Relaxed structures: MoRuCo

Superlattices of MoRuCo and NbRuCo were built with (0001) interfaces. Each has n planes of Mo and then n of Nb, and n was varied. Each stands free: its atoms and lattice relaxed, so the two kinds of layer share one in-plane lattice. The two pure crystals are given unstrained, in the same structure.

MoRuCo (P63/mmc), relaxed in LAK (VASP):
{"group": "P6_3/mmc", "cell": {"a": 4.215, "c": 5.281}, "sites": [["Co", "2d", "1/3", "2/3", 0.75], ["Mo", "2c", "1/3", "2/3", 0.25], ["Ru", "2a", 0, 0, 0]]}

NbMoRu2Co2 (P-6m2), 1 + 1 superlattice, relaxed in PBEsol (VASP):
{"group": "P-6m2", "cell": {"a": 4.164, "c": 5.235}, "sites": [["Co", "1b", 0, 0, 0.5], ["Co", "1c", "1/3", "2/3", 0], ["Mo", "1d", "1/3", "2/3", 0.5], ["Nb", "1a", 0, 0, 0], ["Ru", "2i", "2/3", "1/3", 0.256]]}

NbMoRu2Co2 (P-6m2), 1 + 1 superlattice, relaxed in LDA (GPAW):
{"group": "P-6m2", "cell": {"a": 4.132, "c": 5.197}, "sites": [["Co", "1b", 0, 0, 0.5], ["Co", "1c", "1/3", "2/3", 0], ["Mo", "1d", "1/3", "2/3", 0.5], ["Nb", "1a", 0, 0, 0], ["Ru", "2i", "2/3", "1/3", 0.256]]}

NbMoRu2Co2 (P-6m2), 1 + 1 superlattice, relaxed in LAK (VASP):
{"group": "P-6m2", "cell": {"a": 4.255, "c": 5.336}, "sites": [["Co", "1b", 0, 0, 0.5], ["Co", "1c", "1/3", "2/3", 0], ["Mo", "1d", "1/3", "2/3", 0.5], ["Nb", "1a", 0, 0, 0], ["Ru", "2i", "2/3", "1/3", 0.2585]]}

NbMoRu2Co2 (P-3m1), 2 + 2 superlattice, relaxed in PBEsol (VASP):
{"group": "P-3m1", "cell": {"a": 4.165, "c": 10.464}, "sites": [["Co", "2d", "1/3", "2/3", 0.1299], ["Co", "2d", "1/3", "2/3", 0.621], ["Mo", "2d", "1/3", "2/3", 0.3733], ["Nb", "2d", "1/3", "2/3", 0.8772], ["Ru", "1a", 0, 0, 0], ["Ru", "1b", 0, 0, 0.5], ["Ru", "2c", 0, 0, 0.2544]]}
